Pb3F4Br2 (P-3m1)

This crystal was derived from Sn3Cl4Br2 (P-3m1) by replacing Sn by Pb, then replacing Cl by F.

We optimised the atoms and lattice with plane-wave HSE06 in VASP, keeping the symmetry. For comparison we relaxed it with r2SCAN (VASP) and the machine-learned potential SevenNet-l3i5.

Computing times, on virtual CPUs of a shared Intel Xeon server
Method | k-points | One run
HSE06 (VASP) | 3×3×1 | not given
r2SCAN (VASP) | 7×7×2 | not given
MS2 (GPAW) | 7×7×2 | 4.7 min on 2 CPUs
mTASK (VASP) | 7×7×2 | not given
CAM-B3LYP (VASP) | 4×4×1 | not given
HSE06+BSE (VASP) | 8×8×3 | not given
SevenNet-l3i5 | n/a | under 1 s on 1 CPU
One run is the wall time to compute the 9-atom cell from scratch, at fixed geometry with those k-points, plus any analysis of its bands, orbitals and charges, which differs between methods. Semilocal runs correct the energies, forces and stresses of HSE06 (VASP) for a coarse k-mesh, and a single run's time leaves them out. The time of a method with +BSE in its name includes its semilocal bands and screening, but not the run whose gap it borrows.

An atom moved by 0.9 Å as the cell relaxed, so its bonds may not be those that it was built with. The cell's proportions changed by 29% as it relaxed. Spin-orbit coupling is left out of the properties listed below, though the crystal holds Pb. The formation energy's elemental references include the Br2 molecule. The HSE06 k-mesh is coarse, which can put its gap about 0.1 eV off.

data_Pb3F4Br2
_symmetry_space_group_name_H-M 'P-3m1'
_symmetry_Int_Tables_number 164
_cell_length_a 4.264
_cell_length_b 4.264
_cell_length_c 13.899
_cell_angle_alpha 90
_cell_angle_beta 90
_cell_angle_gamma 120
loop_
_atom_site_label
_atom_site_fract_x
_atom_site_fract_y
_atom_site_fract_z
F1 0 0 0.1843
F2 0.3333 0.6667 0.0598
Br1 0.6667 0.3333 0.372
Pb1 0 0 0
Pb2 0.3333 0.6667 0.2459

At 0 K, PBEsol in the program GPAW finds no imaginary vibration at the zone centre.

Property | HSE06 | r2SCAN | SevenNet-l3i5
Band gap (eV) | 4.49 | 3.75 | n/a
Formation energy (eV/atom) | −1.946 | −2.099 | −1.954
Volume per atom (Å³) | 24.32 | 23.51 | 25.83
Bulk modulus (GPa) | 13 | 23 | 10
Harmonic-mean electron mass (m_e) | n/a | 0.719 | n/a

In HSE06 the gap is indirect. CAM-B3LYP typically makes a semiconductor's gap 2.5 eV too wide. The hybrid CAM-B3LYP in the program VASP disagrees on the band gap, giving 7.18 eV. mTASK in the program VASP disagrees on the harmonic-mean electron mass, giving 0.962 m_e. Excitons were added by the Bethe-Salpeter equation (HSE06+BSE, in VASP), on r2SCAN bands moved rigidly to the gap of HSE06. In tests, such excitons' binding energies lay 10 to 90% above those of published calculations. The ions are held still. In a polar crystal their screening weakens the real binding, at times severalfold if it is well under 1 eV. The equation's k-mesh and limited bands can put its refractive index 5% off, or 10% near the absorption edge. HSE06's gap is often 1 to 3 eV too narrow in a wide-gap crystal, and about 1 eV in a thin film, which puts the excitons too low by as much, and an index up to 15% too high. In HSE06+BSE, the lowest direct exciton's binding energy is 0.69 eV, the lowest bright exciton's energy is 3.87 eV and the mean refractive index at 589 nm is 2.15. The binding energy counts from the smallest direct gap, and that exciton is bright.